PdNiIn2Sn4 (P-3m1)

PdNiIn2Sn4 was modelled from PdNiAu2Sn4 (P-3m1; itself made from NiAuSn2 by substitution) by replacing Au by In.

PBEsol: plane-wave DFT (VASP), gave the structure
SevenNet-l3i5: machine-learned potential, relaxed for itself
PBE: plane-wave DFT (GPAW), relaxed for itself

Computing times, on virtual CPUs of a shared server
Method | k-points | One run
PBEsol (VASP) | 10×10×4 | not given
PBE (GPAW) | 10×10×4 | 4.4 min on 8 CPUs
r2SCAN (VASP) | 10×10×4 | not given
SevenNet-l3i5 | n/a | under 1 s on 1 CPU
One run is the wall time to compute the 8-atom cell from scratch, at fixed geometry with those k-points, plus any analysis of its bands, orbitals and charges, which differs between methods.

The density of states is a broadened average over interpolated bands, and can be 20% or more from the value at the Fermi level itself. The properties listed below are for a state with no moment on Ni.

data_PdNiIn2Sn4
_symmetry_space_group_name_H-M 'P-3m1'
_symmetry_Int_Tables_number 164
_cell_length_a 4.414
_cell_length_b 4.414
_cell_length_c 10.728
_cell_angle_alpha 90
_cell_angle_beta 90
_cell_angle_gamma 120
loop_
_atom_site_label
_atom_site_fract_x
_atom_site_fract_y
_atom_site_fract_z
Ni1 0 0 0.5
Pd1 0 0 0
Sn1 0.3333 0.6667 0.0973
Sn2 0.6667 0.3333 0.4145
In1 0 0 0.2568

At 0 K, local-orbital vdW-DF-C09 in the program SIESTA finds no imaginary vibration at the zone centre.

Property | PBEsol | SevenNet-l3i5 | PBE
Formation energy (eV/atom) | −0.231 | −0.214 | −0.187
Volume per atom (Å³) | 22.63 | 24.01 | 23.84
Bulk modulus (GPa) | n/a | 55 | n/a
Density of states at E_F (states/eV per atom) | 0.42 | n/a | 0.44
Highest phonon at Γ (cm⁻¹) | n/a | 177 | n/a

It has no band gap in PBEsol.